Relaxed structures: HfZr2NbO8

Hydrostatic pressure was applied to HfZr2NbO8. The atoms and the lattice relaxed at each pressure.

HfZr2NbO8 (R-3m), unstable to distortion according to a learned potential, relaxed in r2SCAN+rVV10 (VASP):
{"group": "R-3m", "cell": {"a": 3.563, "c": 34.929}, "sites": [["Hf", "3b", 0, 0, 0.5], ["Nb", "3a", 0, 0, 0], ["O", "6c", 0, 0, 0.0614], ["O", "6c", 0, 0, 0.1872], ["O", "6c", 0, 0, 0.314], ["O", "6c", 0, 0, 0.4377], ["Zr", "6c", 0, 0, 0.2505]]}

HfZr2NbO8 (R-3m), at 2.5 GPa, relaxed in PBEsol (VASP):
{"group": "R-3m", "cell": {"a": 3.544, "c": 34.692}, "sites": [["Hf", "3b", 0, 0, 0.5], ["Nb", "3a", 0, 0, 0], ["O", "6c", 0, 0, 0.0612], ["O", "6c", 0, 0, 0.1874], ["O", "6c", 0, 0, 0.3143], ["O", "6c", 0, 0, 0.4375], ["Zr", "6c", 0, 0, 0.2506]]}

HfZr2NbO8 (R-3m), at 2.5 GPa, relaxed in r2SCAN+rVV10 (VASP):
{"group": "R-3m", "cell": {"a": 3.552, "c": 34.826}, "sites": [["Hf", "3b", 0, 0, 0.5], ["Nb", "3a", 0, 0, 0], ["O", "6c", 0, 0, 0.0614], ["O", "6c", 0, 0, 0.1873], ["O", "6c", 0, 0, 0.314], ["O", "6c", 0, 0, 0.4377], ["Zr", "6c", 0, 0, 0.2505]]}

HfZr2NbO8 (R-3m), at 5 GPa, relaxed in PBEsol (VASP):
{"group": "R-3m", "cell": {"a": 3.534, "c": 34.585}, "sites": [["Hf", "3b", 0, 0, 0.5], ["Nb", "3a", 0, 0, 0], ["O", "6c", 0, 0, 0.0612], ["O", "6c", 0, 0, 0.1874], ["O", "6c", 0, 0, 0.3143], ["O", "6c", 0, 0, 0.4375], ["Zr", "6c", 0, 0, 0.2506]]}

HfZr2NbO8 (R-3m), at 5 GPa, relaxed in r2SCAN+rVV10 (VASP):
{"group": "R-3m", "cell": {"a": 3.542, "c": 34.721}, "sites": [["Hf", "3b", 0, 0, 0.5], ["Nb", "3a", 0, 0, 0], ["O", "6c", 0, 0, 0.0614], ["O", "6c", 0, 0, 0.1873], ["O", "6c", 0, 0, 0.314], ["O", "6c", 0, 0, 0.4377], ["Zr", "6c", 0, 0, 0.2505]]}

HfZr2NbO8 (R-3m), at 7.5 GPa, relaxed in PBEsol (VASP):
{"group": "R-3m", "cell": {"a": 3.524, "c": 34.481}, "sites": [["Hf", "3b", 0, 0, 0.5], ["Nb", "3a", 0, 0, 0], ["O", "6c", 0, 0, 0.0612], ["O", "6c", 0, 0, 0.1874], ["O", "6c", 0, 0, 0.3143], ["O", "6c", 0, 0, 0.4375], ["Zr", "6c", 0, 0, 0.2506]]}

HfZr2NbO8 (R-3m), at 7.5 GPa, relaxed in r2SCAN+rVV10 (VASP):
{"group": "R-3m", "cell": {"a": 3.533, "c": 34.621}, "sites": [["Hf", "3b", 0, 0, 0.5], ["Nb", "3a", 0, 0, 0], ["O", "6c", 0, 0, 0.0614], ["O", "6c", 0, 0, 0.1873], ["O", "6c", 0, 0, 0.314], ["O", "6c", 0, 0, 0.4377], ["Zr", "6c", 0, 0, 0.2505]]}
